Relaxed structures: ZnFe2HfO6

In ZnFe2HfO6, one O atom in 24 (site 2 of 2) was replaced by N or F. All runs used one cell of 40 atoms, in which the atoms and the lattice relaxed.

N substituting for O (site 2 of 2) in ZnFe2HfO6 (R3), 1 in 24, spin-polarized, relaxed in PBE:
40
Lattice="-0.0206 -6.0212 -4.7084 -5.1991 -3.0009 4.6728 -5.1999 2.9776 -4.6887" pbc="T T T"
Hf -5.189 -3.082 -9.256
Zn -7.817 -4.561 -6.972
Zn -2.642 -4.543 -7.008
Fe -5.244 -2.981 -6.272
O -6.213 -4.447 -5.398
O -3.49 -3.173 -5.411
O -5.976 -1.437 -5.363
Hf -2.618 -1.513 -4.585
Hf -5.161 -5.976 -4.544
Hf -7.885 -1.536 -4.523
Fe -7.819 -4.551 -3.933
Fe -2.56 -4.513 -3.941
Fe -5.248 -0.047 -3.938
O -6.765 -5.946 -3.078
O -1.571 -5.935 -3.072
O -9.569 -4.731 -3.088
O -4.324 -4.713 -3.09
O -7.151 -2.935 -3.074
O -1.902 -2.907 -3.085
O -4.178 -1.43 -3.095
O -4.512 1.555 -3.078
O -6.947 -0.264 -3.015
Zn -10.377 -2.962 -2.341
Zn -5.211 -3.033 -2.34
Fe -5.231 -6.061 -1.59
Fe -2.583 -1.514 -1.615
Fe -7.642 -1.542 -1.49
O -5.959 -4.48 -0.763
O -8.794 -2.925 -0.771
O -6.22 -7.473 -0.71
O -3.491 -6.18 -0.713
O -3.602 -2.927 -0.736
O -0.876 -1.672 -0.693
O -8.503 0.041 -0.689
O -3.315 0.06 -0.73
N -6.034 -1.785 -0.584
Fe -5.267 -2.893 0.605
O -4.302 -4.311 1.5
O -6.951 -3.212 1.574
O -4.478 -1.414 1.611
